Relaxed structures: AuCuSn8

Films of AuCuSn8 with (100) faces were cut to different thicknesses. Each has the bulk's composition, and bare surfaces. Indices refer to the conventional cell of the ordered crystal (C222). The in-plane lattice was held at the bulk's, and all atoms relaxed.

The (100) surface of AuCuSn8 (C222), 6.4 Å film, relaxed in PBEsol:
20
Lattice="6.4516 0 0 0 11.6076 0 0 0 18.4464" pbc="T T F"
Sn 1.8 4.23 6.901
Sn 4.652 7.564 6.901
Sn 4.966 1.549 7.113
Sn 1.485 10.246 7.113
Au 0 5.897 8.027
Sn 1.227 1.692 8.336
Sn 4.369 4.242 8.264
Sn 2.082 7.552 8.264
Sn 5.225 10.102 8.336
Cu 3.226 0.093 8.36
Sn 1.227 4.298 10.11
Cu 3.226 5.897 10.086
Sn 5.225 7.496 10.11
Sn 4.369 1.748 10.183
Sn 2.082 10.046 10.183
Au 0 0.093 10.419
Sn 4.966 4.442 11.333
Sn 1.485 7.352 11.333
Sn 1.8 1.76 11.545
Sn 4.652 10.034 11.545

The (100) surface of AuCuSn8 (C222), 9.7 Å film, relaxed in PBEsol:
30
Lattice="6.4516 0 0 0 11.6076 0 0 0 21.6642" pbc="T T F"
Sn 5.28 1.055 6.51
Sn 2.106 4.854 6.467
Sn 4.345 6.94 6.467
Sn 1.172 10.739 6.51
Cu 3.226 0.093 7.847
Au 0 5.897 7.828
Sn 1.072 1.589 8.508
Sn 5.38 10.205 8.508
Sn 4.172 4.475 8.588
Sn 2.279 7.32 8.588
Sn 4.416 1.632 9.642
Sn 2.036 10.162 9.642
Sn 1.239 4.385 9.849
Sn 5.212 7.41 9.849
Au 0 0.093 10.832
Cu 3.226 5.897 10.832
Sn 5.212 4.385 11.815
Sn 1.239 7.41 11.815
Sn 2.036 1.632 12.022
Sn 4.416 10.162 12.022
Sn 2.279 4.475 13.076
Sn 4.172 7.32 13.076
Sn 5.38 1.589 13.157
Sn 1.072 10.205 13.157
Cu 3.226 0.093 13.817
Au 0 5.897 13.836
Sn 1.172 1.055 15.154
Sn 4.345 4.854 15.197
Sn 2.106 6.94 15.197
Sn 5.28 10.739 15.154

The (100) surface of AuCuSn8 (C222), 12.9 Å film, relaxed in PBEsol:
40
Lattice="6.4516 0 0 0 11.6076 0 0 0 24.8819" pbc="T T F"
Sn 2.12 4.81 6.46
Sn 4.332 6.984 6.46
Sn 5.25 1.06 6.626
Sn 1.201 10.734 6.626
Au 0 5.897 7.791
Cu 3.226 0.093 7.98
Sn 4.225 4.413 8.526
Sn 2.227 7.381 8.526
Sn 1.088 1.571 8.592
Sn 5.364 10.224 8.592
Sn 1.291 4.367 9.749
Sn 5.161 7.427 9.749
Sn 4.444 1.628 9.76
Sn 2.007 10.166 9.76
Cu 3.226 5.897 10.791
Au 0 0.093 10.974
Sn 5.31 4.404 11.705
Sn 1.142 7.391 11.705
Sn 2.215 1.531 11.982
Sn 4.237 10.263 11.982
Sn 2.215 4.459 12.9
Sn 4.237 7.335 12.9
Sn 5.31 1.587 13.177
Sn 1.142 10.207 13.177
Au 0 5.897 13.908
Cu 3.226 0.093 14.091
Sn 1.291 1.623 15.133
Sn 4.444 4.362 15.122
Sn 2.007 7.432 15.122
Sn 5.161 10.171 15.133
Sn 1.088 4.42 16.29
Sn 5.364 7.374 16.29
Sn 4.225 1.577 16.356
Sn 2.227 10.217 16.356
Cu 3.226 5.897 16.902
Au 0 0.093 17.091
Sn 5.25 4.931 18.256
Sn 1.201 6.864 18.256
Sn 2.12 1.18 18.422
Sn 4.332 10.614 18.422
